Relaxed structures from a DFT study of Cl on Se's site in As2Se3 (C2/m)

They can include metastable forms and reference structures, such as a clean host or a free molecule. Learned potentials proposed many of the starting structures, and made any amorphous part.

A periodic cell (20 As, 1 Cl and 29 Se atoms, charge -1), relaxed in r2SCAN+rVV10:
50
Lattice="-0.8078 0 9.4708 6.8407 -9.333 0.0162 6.8407 9.333 0.0162" pbc="T T T"
Se 5.019 -5.656 0.345
Se 5.018 -1.892 0.326
Se 11.803 -0.029 0.345
Se 4.978 5.598 0.296
Se 4.988 1.972 0.355
As 2.675 -2.078 1.142
As 2.632 2.025 1.189
As 9.463 -3.736 1.313
As 9.537 3.739 1.302
As 9.485 0.005 1.385
Se 7.022 7.467 2.691
Se 6.977 -7.481 2.755
Se 7.049 -3.719 2.801
Se 7.068 0.035 2.804
Se 7.03 3.754 2.777
Se 3.437 -3.721 3.141
Se 3.363 -0.034 3.137
Se 10.268 -1.865 3.201
Se 10.263 1.876 3.214
Se 3.399 3.724 3.16
As 1.071 -0.004 4.038
As 8.041 5.612 4.046
As 8.026 -5.608 4.122
As 8.059 1.905 4.143
As 8.086 -1.89 4.16
As 4.416 1.398 4.873
As 4.968 -0.998 5.342
As 5.016 -5.638 5.515
As 11.716 -0.036 5.497
As 4.907 5.549 5.482
Se 9.451 -3.752 6.23
Se 2.49 1.795 6.221
Se 2.875 -1.794 6.279
Se 9.454 0 6.273
Se 9.555 3.765 6.27
Se 5.723 3.751 6.832
Se 5.818 -7.563 6.889
Se 5.898 -3.896 6.897
Se 5.779 7.465 6.871
Cl 6.165 -0.29 7.18
As 3.636 -3.738 8.026
As 3.494 3.726 8.079
As 10.142 -1.885 8.224
As 3.289 -0.024 8.19
As 10.152 1.86 8.21
Se 1.047 -0.025 9.042
Se 7.856 5.563 9.13
Se 7.758 -5.579 9.167
Se 7.801 -1.901 9.25
Se 7.813 1.865 9.182

A periodic cell (40 As, 1 Cl and 59 Se atoms, charge -1), relaxed in r2SCAN+rVV10:
100
Lattice="-13.6814 0 -0.0324 -6.0329 9.333 -9.487 -6.0329 -9.333 -9.487" pbc="T T T"
Se -13.919 0 -18.666
As -16.211 0.008 -17.683
Se -11.874 -1.862 -16.293
Se -11.91 1.892 -16.263
Se -18.728 0.006 -16.242
Se -22.408 -0.012 -15.927
Se -15.474 -1.84 -15.827
Se -15.494 1.852 -15.811
As -10.792 -3.702 -14.901
As -17.696 -1.872 -14.901
As -10.988 0.023 -14.921
As -17.722 1.886 -14.888
As -10.829 3.732 -14.873
As -21.295 1.313 -14.135
As -20.857 -1.104 -13.662
As -14.059 -3.717 -13.598
As -14.128 -0.005 -13.636
As -14.102 3.705 -13.618
Se -9.531 1.791 -12.759
Se -9.417 -5.56 -12.699
Se -16.296 -3.712 -12.665
Se -9.292 -1.753 -12.653
Se -16.34 3.721 -12.683
Se -9.44 5.585 -12.7
Se -16.324 -0.012 -12.644
Se -13.087 -5.581 -12.252
Se -13.061 -1.85 -12.259
Se -13.095 1.859 -12.273
Se -13.129 5.582 -12.252
Se -19.934 3.788 -12.164
Se -19.881 -3.888 -12.149
Cl -19.625 -0.357 -11.87
As -8.445 -3.722 -10.904
As -8.477 3.716 -10.883
As -15.497 5.571 -10.887
As -8.74 7.44 -10.852
As -8.725 -7.455 -10.838
As -15.522 -5.573 -10.841
As -15.506 -1.874 -10.781
As -8.749 -0.004 -10.772
As -15.561 1.839 -10.813
Se -11.067 -7.449 -9.884
Se -17.888 -5.566 -9.895
Se -10.986 0.013 -9.863
Se -17.91 5.591 -9.89
Se -11.085 7.448 -9.877
Se -11.049 -3.697 -9.818
Se -17.826 -1.905 -9.787
Se -17.873 1.844 -9.832
Se -11.066 3.706 -9.788
Se -14.716 -7.469 -9.193
Se -7.847 -5.618 -9.185
Se -14.644 -3.736 -9.155
Se -7.807 -1.876 -9.157
Se -14.653 0.018 -9.179
Se -14.669 3.74 -9.18
Se -7.858 5.61 -9.231
Se -14.7 7.458 -9.245
Se -7.774 1.958 -9.132
As -17.077 7.35 -8.387
As -17.074 -7.372 -8.316
As -10.22 -5.556 -8.304
As -10.244 5.58 -8.293
As -16.981 -3.713 -8.177
As -10.148 -1.951 -8.23
As -17.002 0.006 -8.19
As -10.11 1.984 -8.211
As -16.966 3.732 -8.169
Se -12.685 -5.601 -6.782
Se -5.795 -3.719 -6.764
Se -12.618 -1.837 -6.766
Se -12.608 1.854 -6.761
Se -12.663 5.614 -6.802
Se -5.771 0.024 -6.745
Se -5.795 3.775 -6.718
Se -16.271 -5.632 -6.373
Se -9.432 -3.755 -6.365
Se -16.236 -1.884 -6.351
Se -16.222 1.902 -6.368
Se -16.231 5.635 -6.406
Se -9.425 3.78 -6.343
Se -9.341 -0.001 -6.221
As -11.674 -3.734 -5.436
As -4.781 -1.866 -5.383
As -11.591 0.009 -5.37
As -4.757 1.896 -5.368
As -11.666 3.749 -5.431
As -8.114 -1.832 -4.214
As -8.095 1.869 -4.199
As -14.793 -3.796 -4.075
As -14.861 -0.016 -4.13
As -14.765 3.749 -4.078
Se -10.306 -1.878 -3.208
Se -3.459 0.014 -3.233
Se -10.298 1.908 -3.201
Se -7.076 0.01 -2.85
Se -13.889 1.797 -2.751
Se -13.908 -1.831 -2.741
As -9.541 0.008 -1.373
Se -11.87 0.005 -0.45

A periodic cell (20 As, 1 Cl and 29 Se atoms, charge -1), relaxed in r2SCAN+rVV10:
50
Lattice="-0.8078 0 9.4708 6.8407 -9.333 0.0162 6.8407 9.333 0.0162" pbc="T T T"
Se 5.047 -5.606 0.193
Se 4.991 -1.8 0.348
Se 5.03 1.9 0.251
Se 4.973 5.598 0.264
Se 11.875 -0.067 0.373
As 9.46 -3.679 1.286
As 2.709 -1.88 1.26
As 9.551 3.69 1.254
As 9.606 0.038 1.369
As 2.789 1.983 1.503
Se 7.218 3.758 2.742
Se 7.103 -7.459 2.78
Se 7.022 -3.72 2.784
Se 7.083 0.042 2.791
Se 7.07 7.404 2.858
Se 3.448 -0.011 3.249
Se 10.374 1.853 3.18
Se 3.731 3.718 3.167
Se 3.58 -3.736 3.264
Se 10.272 -1.868 3.268
As 8.037 -1.841 4.143
As 8.14 1.873 4.101
As 1.224 -0.037 4.162
As 8.152 5.591 4.16
As 7.676 -5.607 4.314
As 4.401 2.167 4.997
As 5.283 -5.67 5.192
As 4.624 -2.048 5.165
As 11.585 -0.001 5.403
As 4.62 5.695 5.378
Se 2.481 -1.904 6.228
Se 2.359 1.931 6.245
Se 9.256 -3.691 6.348
Se 9.354 0.016 6.296
Se 9.21 3.692 6.479
Se 5.602 3.764 6.538
Se 5.746 -3.776 6.633
Cl 5.786 -0.32 6.61
Se 5.769 -7.501 6.784
Se 5.703 7.501 6.788
As 3.246 -3.898 7.983
As 10.125 1.982 8.028
As 3.274 3.739 8.114
As 10.189 -1.825 8.256
As 3.352 -0.009 8.279
Se 7.813 -1.859 9.248
Se 1.073 -0.036 9.186
Se 7.835 5.579 9.218
Se 7.831 -5.613 9.279
Se 7.828 1.862 9.264

A periodic cell (20 As, 1 Cl and 29 Se atoms, charge -1), relaxed in r2SCAN+rVV10:
50
Lattice="-0.8078 0 9.4708 6.8407 -9.333 0.0162 6.8407 9.333 0.0162" pbc="T T T"
Se 5.001 -5.663 0.238
Se 5.099 -1.867 0.227
Se 4.995 1.954 0.226
Se 11.83 -0.007 0.302
Se 5.022 5.619 0.326
As 2.82 -1.76 1.181
As 2.603 1.754 1.193
As 9.514 3.713 1.224
As 9.488 -0.014 1.28
As 9.521 -3.763 1.412
Se 7.081 -7.545 2.694
Se 7.123 -3.741 2.695
Se 7.101 -0.038 2.741
Se 7.173 7.379 2.743
Se 7.108 3.776 2.77
Se 10.363 -1.881 3.118
Se 3.508 0.017 3.101
Se 10.267 1.807 3.118
Se 3.558 -3.838 3.232
Se 3.457 3.717 3.182
As 8.053 -5.627 4.006
As 1.279 -0.067 4.013
As 8.191 -1.855 4.11
As 8.064 1.857 4.073
As 8.16 5.573 4.143
As 4.907 -2.228 5.094
As 4.731 -5.795 5.307
As 11.745 -0.092 5.424
As 4.819 5.558 5.422
As 4.757 1.828 5.821
Se 2.8 -1.851 6.142
Se 9.403 -3.715 6.25
Se 9.483 -0.062 6.182
Se 2.419 1.984 6.316
Se 9.362 3.654 6.263
Se 5.833 -3.999 6.542
Cl 6.325 -0.867 6.514
Se 5.757 -7.564 6.807
Se 5.829 7.412 6.78
Se 5.743 3.803 6.909
As 3.706 0.425 7.727
As 10.162 1.859 8.134
As 3.431 -3.626 8.154
As 10.129 -1.865 8.203
As 3.268 3.869 8.265
Se 7.938 5.645 9.072
Se 7.767 -5.579 9.198
Se 7.829 -1.928 9.192
Se 0.994 -0.054 9.187
Se 7.801 1.864 9.156

A periodic cell (20 As, 1 Cl and 29 Se atoms, charge +1), relaxed in HSE06:
50
Lattice="-0.8078 0 9.4708 6.8407 -9.333 0.0162 6.8407 9.333 0.0162" pbc="T T T"
Se 5.087 -1.899 0.247
Se 5.101 1.906 0.233
Se 4.977 -5.625 0.293
Se 4.999 5.641 0.28
Se 11.765 0.004 0.416
As 9.533 -3.716 1.17
As 2.791 -1.779 1.196
As 2.807 1.802 1.153
As 9.496 3.706 1.194
As 9.529 -0.011 1.495
Se 7.155 -7.426 2.774
Se 7.107 -3.817 2.847
Se 7.098 3.818 2.84
Se 7.148 7.454 2.757
Se 7.034 -0.012 2.853
Se 10.248 -1.828 3.185
Se 3.502 -0.002 3.189
Se 10.237 1.825 3.191
Se 3.522 -3.773 3.412
Se 3.544 3.796 3.395
As 1.271 0.011 4.038
As 8.053 -1.884 4.145
As 8.046 1.862 4.144
As 8.055 -5.63 4.198
As 8.031 5.643 4.181
As 4.569 -2.251 5.044
As 4.598 2.266 5.012
As 4.775 -5.767 5.445
As 4.8 5.781 5.439
As 11.642 0.01 5.534
Se 9.412 -3.67 6.336
Se 2.598 -1.871 6.314
Se 9.389 0.005 6.35
Se 2.63 1.884 6.292
Se 9.387 3.68 6.351
Se 5.729 -3.854 6.577
Se 5.759 3.858 6.559
Se 5.73 -7.526 6.915
Cl 5.733 -0.075 6.945
Se 5.74 7.543 6.913
As 3.627 -0.054 8.014
As 3.37 -3.779 8.119
As 3.411 3.723 8.084
As 10.142 -1.847 8.226
As 10.119 1.831 8.234
Se 7.944 -5.656 9.103
Se 7.914 5.639 9.142
Se 7.817 -1.962 9.228
Se 1.114 -0.004 9.177
Se 7.796 1.953 9.233

A periodic cell (20 As, 1 Cl and 29 Se atoms, net moment 1 μB), relaxed in HSE06:
50
Lattice="-0.8078 0 9.4708 6.8407 -9.333 0.0162 6.8407 9.333 0.0162" pbc="T T T"
Se 4.972 -5.668 0.316
Se 5.034 -1.921 0.319
Se 11.766 -0.022 0.312
Se 5.012 1.94 0.344
Se 4.946 5.656 0.281
As 9.472 -3.693 1.278
As 2.769 -1.911 1.286
As 9.527 3.735 1.296
As 9.474 0.027 1.372
As 2.775 1.859 1.364
Se 7.128 7.472 2.735
Se 7.114 -7.503 2.77
Se 7.095 -3.768 2.781
Se 7.072 0.021 2.766
Se 7.093 3.764 2.77
Se 3.488 -3.765 3.108
Se 3.496 -0.019 3.148
Se 10.267 1.871 3.146
Se 10.248 -1.849 3.171
Se 3.454 3.72 3.219
As 8.058 -5.616 4.111
As 8.055 -1.851 4.103
As 1.275 -0.019 4.051
As 8.07 1.888 4.085
As 8.111 5.617 4.062
As 4.807 2.089 5.305
As 4.948 -2.261 5.35
As 4.763 5.698 5.387
As 4.889 -5.749 5.481
As 11.646 -0.031 5.45
Se 9.373 -3.733 6.264
Se 2.792 -1.907 6.282
Se 9.404 0.01 6.253
Se 2.643 1.862 6.288
Se 9.473 3.726 6.27
Cl 5.946 0.567 6.644
Se 5.771 3.89 6.669
Se 5.78 -7.59 6.842
Se 5.871 -3.94 6.796
Se 5.726 7.48 6.807
As 3.351 -3.766 8.143
As 10.094 -1.855 8.188
As 3.428 0.005 8.186
As 10.117 1.838 8.221
As 3.299 3.76 8.181
Se 1.197 -0.002 9.088
Se 7.913 5.603 9.122
Se 7.877 -5.609 9.191
Se 7.796 -1.888 9.209
Se 7.827 1.862 9.196

A periodic cell (20 As, 1 Cl and 29 Se atoms, charge -1), relaxed in HSE06:
50
Lattice="-0.8078 0 9.4708 6.8407 -9.333 0.0162 6.8407 9.333 0.0162" pbc="T T T"
Se 4.999 -5.709 0.319
Se 11.785 -0.032 0.291
Se 4.933 5.629 0.258
Se 4.949 -1.909 0.433
Se 4.966 1.924 0.373
As 9.493 3.613 1.177
As 9.476 -3.647 1.309
As 2.651 -1.939 1.263
As 9.495 0.11 1.297
As 2.725 1.834 1.369
Se 7.013 3.707 2.701
Se 6.989 7.478 2.735
Se 7.069 -7.492 2.821
Se 7.123 -3.745 2.826
Se 7.079 0.022 2.799
Se 3.318 -3.701 2.995
Se 3.391 -0.062 3.14
Se 10.256 1.9 3.121
Se 10.293 -1.854 3.178
Se 3.45 3.686 3.207
As 8.058 1.896 4.041
As 7.968 5.59 3.977
As 8.129 -1.834 4.143
As 1.187 -0.03 4.061
As 8.085 -5.615 4.153
As 4.8 2.014 5.294
As 5.026 -4.974 5.427
As 4.983 -2.511 5.378
As 4.774 5.638 5.392
As 11.793 -0.02 5.516
Se 9.371 -3.758 6.248
Se 9.506 0.017 6.206
Se 9.671 3.841 6.242
Se 2.825 -1.965 6.297
Se 2.64 1.801 6.258
Cl 5.947 0.469 6.586
Se 5.742 3.805 6.677
Se 5.726 7.377 6.825
Se 5.814 -7.689 6.958
Se 6.044 -3.716 7.2
As 10.388 1.861 8.078
As 3.331 -3.756 8.158
As 10.106 -1.846 8.18
As 3.407 -0.047 8.23
As 3.254 3.727 8.213
Se 1.159 0.015 9.012
Se 7.878 5.554 9.043
Se 7.839 -5.603 9.223
Se 7.798 -1.857 9.217
Se 7.8 1.826 9.163

A periodic cell (20 As, 1 Cl and 29 Se atoms, charge +1), relaxed in DD-RSH-CAM:
50
Lattice="-0.8078 0 9.4708 6.8407 -9.333 0.0162 6.8407 9.333 0.0162" pbc="T T T"
Se 5.018 -5.631 0.272
Se 5.049 -1.905 0.277
Se 11.844 0.007 0.349
Se 5.06 1.893 0.261
Se 5.03 5.634 0.263
As 9.551 -3.658 1.229
As 2.774 1.857 1.246
As 2.771 -1.876 1.288
As 9.536 3.663 1.251
As 9.549 0.004 1.424
Se 7.151 -7.442 2.773
Se 7.152 -3.786 2.801
Se 7.114 -0.009 2.776
Se 7.135 3.766 2.795
Se 7.147 7.447 2.768
Se 10.306 -1.842 3.207
Se 3.492 -0.001 3.223
Se 10.295 1.839 3.212
Se 3.508 -3.736 3.367
Se 3.528 3.754 3.385
As 8.096 -1.867 4.136
As 1.258 -0.002 4.086
As 8.081 1.857 4.136
As 8.043 -5.617 4.189
As 8.047 5.607 4.175
As 4.588 -2.079 5.136
As 4.55 2.147 5.075
As 4.765 -5.681 5.417
As 4.771 5.709 5.421
As 11.656 0.01 5.481
Se 9.38 -3.689 6.334
Se 2.515 -1.884 6.311
Se 9.412 -0.001 6.318
Se 2.521 1.887 6.306
Se 9.372 3.698 6.327
Se 5.716 -3.777 6.623
Cl 5.735 -0.146 6.618
Se 5.723 3.789 6.597
Se 5.733 -7.489 6.861
Se 5.737 7.512 6.87
As 3.358 -3.769 8.135
As 3.452 -0.024 8.115
As 3.373 3.76 8.119
As 10.187 -1.831 8.199
As 10.18 1.839 8.203
Se 7.909 -5.613 9.19
Se 7.83 -1.902 9.242
Se 1.156 -0.002 9.171
Se 7.83 1.896 9.245
Se 7.896 5.608 9.212

A periodic cell (20 As, 1 Cl and 29 Se atoms, net moment 1 μB), relaxed in DD-RSH-CAM:
50
Lattice="-0.8078 0 9.4708 6.8407 -9.333 0.0162 6.8407 9.333 0.0162" pbc="T T T"
Se 4.979 -5.665 0.314
Se 5.041 -1.92 0.317
Se 11.771 -0.022 0.309
Se 5.019 1.94 0.341
Se 4.953 5.654 0.278
As 9.469 -3.696 1.284
As 2.765 -1.909 1.289
As 9.522 3.735 1.299
As 9.468 0.025 1.373
As 2.769 1.859 1.364
Se 7.138 7.472 2.732
Se 7.123 -7.501 2.768
Se 7.1 -3.769 2.781
Se 7.079 0.02 2.766
Se 7.101 3.763 2.77
Se 3.502 -3.764 3.117
Se 10.254 -1.848 3.177
Se 3.503 -0.019 3.154
Se 10.274 1.872 3.153
Se 3.466 3.722 3.226
As 8.062 -5.613 4.123
As 8.056 -1.852 4.116
As 1.278 -0.019 4.06
As 8.072 1.889 4.097
As 8.116 5.618 4.074
As 4.943 -2.257 5.331
As 4.803 2.079 5.291
As 11.642 -0.033 5.438
As 4.76 5.691 5.376
As 4.89 -5.743 5.474
Se 9.396 0.011 6.249
Se 9.363 -3.732 6.26
Se 2.787 -1.902 6.273
Se 2.633 1.859 6.281
Se 9.468 3.727 6.266
Cl 5.937 0.553 6.641
Se 5.763 3.88 6.67
Se 5.775 -7.59 6.843
Se 5.868 -3.923 6.797
Se 5.718 7.478 6.805
As 3.357 -3.763 8.143
As 10.097 -1.855 8.187
As 3.426 0.007 8.188
As 10.121 1.837 8.218
As 3.303 3.758 8.176
Se 1.189 -0.002 9.093
Se 7.907 5.604 9.123
Se 7.87 -5.61 9.193
Se 7.79 -1.888 9.213
Se 7.819 1.864 9.199

A periodic cell (20 As, 1 Cl and 29 Se atoms, charge -1), relaxed in DD-RSH-CAM:
50
Lattice="-0.8078 0 9.4708 6.8407 -9.333 0.0162 6.8407 9.333 0.0162" pbc="T T T"
Se 4.989 -5.691 0.329
Se 11.791 -0.034 0.286
Se 4.943 5.626 0.256
Se 4.95 -1.908 0.425
Se 4.97 1.933 0.354
As 9.478 3.635 1.187
As 9.476 -3.659 1.317
As 2.642 -1.934 1.265
As 9.495 0.096 1.31
As 2.722 1.835 1.379
Se 7.018 3.705 2.691
Se 6.996 7.482 2.717
Se 7.073 -7.482 2.811
Se 7.139 -3.751 2.828
Se 7.081 0.017 2.798
Se 3.32 -3.709 3.004
Se 3.414 -0.072 3.147
Se 10.261 1.912 3.123
Se 10.303 -1.845 3.176
Se 3.466 3.684 3.211
As 7.964 5.593 3.994
As 1.194 -0.027 4.06
As 8.056 1.894 4.058
As 8.093 -5.615 4.171
As 8.136 -1.832 4.154
As 4.777 2.016 5.283
As 5.029 -5.003 5.438
As 4.984 -2.522 5.371
As 4.771 5.634 5.383
As 11.793 -0.012 5.518
Se 9.361 -3.747 6.24
Se 9.494 0.027 6.204
Se 9.658 3.833 6.245
Se 2.818 -1.969 6.279
Se 2.616 1.794 6.256
Cl 5.922 0.465 6.574
Se 5.737 3.801 6.683
Se 5.733 7.371 6.826
Se 5.829 -7.688 6.962
Se 6.049 -3.72 7.207
As 10.359 1.863 8.086
As 3.347 -3.752 8.163
As 10.116 -1.847 8.17
As 3.403 -0.044 8.214
As 3.263 3.734 8.197
Se 1.141 0.017 9.026
Se 7.878 5.566 9.039
Se 7.823 1.823 9.134
Se 7.834 -5.605 9.234
Se 7.799 -1.865 9.223

A periodic cell (20 As and 30 Se atoms), relaxed in HSE06:
50
Lattice="-0.8078 0 9.4708 6.8407 -9.333 0.0162 6.8407 9.333 0.0162" pbc="T T T"
Se 5.02 -5.59 0.293
Se 5.03 -1.86 0.272
Se 11.843 0.006 0.326
Se 5.031 1.872 0.27
Se 5.019 5.602 0.291
As 9.564 -3.725 1.319
As 2.734 -1.87 1.317
As 9.582 0.004 1.345
As 2.733 1.876 1.321
As 9.566 3.734 1.313
Se 7.139 -7.465 2.717
Se 7.113 -3.722 2.723
Se 7.094 0.006 2.743
Se 7.119 3.736 2.723
Se 7.135 7.471 2.716
Se 3.468 -3.744 3.206
Se 10.295 -1.842 3.201
Se 3.482 0.006 3.221
Se 10.293 1.857 3.2
Se 3.468 3.752 3.207
As 8.084 -5.587 4.067
As 8.071 -1.858 4.071
As 1.25 0.001 4.055
As 8.068 1.87 4.071
As 8.085 5.6 4.069
As 4.831 -5.603 5.428
As 4.795 -1.859 5.411
As 11.662 0.005 5.443
As 4.792 1.871 5.411
As 4.826 5.612 5.429
Se 9.443 -3.714 6.304
Se 2.583 -1.867 6.296
Se 9.438 0.007 6.316
Se 2.579 1.877 6.295
Se 9.448 3.728 6.304
Se 5.776 0.006 6.743
Se 5.803 -7.469 6.758
Se 5.781 -3.726 6.754
Se 5.778 3.737 6.756
Se 5.8 7.478 6.758
As 3.357 -3.724 8.18
As 10.172 -1.873 8.187
As 3.345 0.003 8.159
As 10.175 1.876 8.185
As 3.354 3.727 8.184
Se 7.896 -5.612 9.227
Se 7.895 -1.88 9.198
Se 1.057 0.004 9.218
Se 7.897 1.886 9.194
Se 7.898 5.622 9.22

A periodic cell (20 As, 1 Cl and 29 Se atoms, charge +1), relaxed in HSE06:
50
Lattice="-0.8078 0 9.4708 6.8407 -9.333 0.0162 6.8407 9.333 0.0162" pbc="T T T"
Se 5.082 -1.883 0.241
Se 5.085 1.898 0.239
Se 4.978 -5.621 0.296
Se 4.997 5.632 0.287
Se 11.767 0.001 0.415
As 9.528 -3.722 1.172
As 2.788 -1.79 1.195
As 2.795 1.812 1.172
As 9.496 3.711 1.187
As 9.534 -0.013 1.492
Se 7.157 -7.43 2.776
Se 7.106 -3.811 2.847
Se 7.095 3.813 2.838
Se 7.15 7.454 2.766
Se 7.037 -0.008 2.855
Se 10.244 -1.829 3.186
Se 3.498 -0.002 3.183
Se 10.235 1.826 3.186
Se 3.52 -3.784 3.411
Se 3.546 3.79 3.393
As 1.272 0.01 4.053
As 8.047 1.863 4.149
As 8.061 -5.628 4.193
As 8.05 -1.88 4.152
As 8.03 5.638 4.181
As 4.582 -2.248 5.037
As 4.6 2.258 5.016
As 4.784 -5.774 5.445
As 4.8 5.779 5.438
As 11.644 0.007 5.534
Se 9.413 -3.674 6.332
Se 2.61 -1.878 6.303
Se 2.629 1.891 6.286
Se 9.39 0.006 6.354
Se 9.396 3.683 6.351
Se 5.727 -3.857 6.577
Se 5.751 3.852 6.561
Se 5.74 -7.532 6.914
Cl 5.733 -0.026 6.929
Se 5.748 7.541 6.91
As 3.619 -0.041 8.01
As 3.372 -3.78 8.12
As 3.407 3.721 8.093
As 10.14 -1.856 8.226
As 10.12 1.83 8.23
Se 7.938 -5.652 9.108
Se 7.911 5.637 9.13
Se 7.815 -1.964 9.225
Se 1.115 -0.001 9.19
Se 7.8 1.953 9.229

A periodic cell (20 As, 1 Cl and 29 Se atoms, charge +1), relaxed in DD-RSH-CAM:
50
Lattice="-0.8078 0 9.4708 6.8407 -9.333 0.0162 6.8407 9.333 0.0162" pbc="T T T"
Se 5.079 -1.898 0.243
Se 5.093 1.907 0.233
Se 4.985 -5.625 0.295
Se 5.002 5.629 0.283
Se 11.765 0.007 0.405
As 9.525 -3.719 1.173
As 2.782 -1.798 1.201
As 2.795 1.817 1.163
As 9.492 3.708 1.187
As 9.525 -0.011 1.493
Se 7.166 -7.428 2.773
Se 7.118 -3.813 2.844
Se 7.046 -0.007 2.846
Se 7.107 3.812 2.834
Se 7.161 7.452 2.766
Se 10.246 -1.835 3.189
Se 3.502 0.003 3.179
Se 10.237 1.833 3.192
Se 3.53 -3.793 3.4
Se 3.554 3.805 3.389
As 1.272 0.012 4.062
As 8.059 -5.63 4.206
As 8.051 -1.88 4.163
As 8.044 1.863 4.162
As 8.032 5.635 4.194
As 4.583 -2.234 5.028
As 4.602 2.25 5.003
As 4.777 -5.763 5.437
As 4.797 5.771 5.43
As 11.644 0.008 5.521
Se 9.403 -3.673 6.329
Se 2.602 -1.875 6.306
Se 2.633 1.879 6.285
Se 9.38 3.684 6.342
Se 9.391 0.007 6.351
Se 5.725 -3.848 6.584
Se 5.748 3.846 6.571
Se 5.731 -7.527 6.914
Se 5.739 7.539 6.911
Cl 5.734 -0.05 6.952
As 3.633 -0.043 8.021
As 3.371 -3.779 8.117
As 3.404 3.725 8.082
As 10.145 -1.855 8.226
As 10.125 1.841 8.228
Se 7.931 -5.649 9.103
Se 7.904 5.639 9.135
Se 7.807 -1.956 9.233
Se 1.11 -0.004 9.195
Se 7.792 1.943 9.235
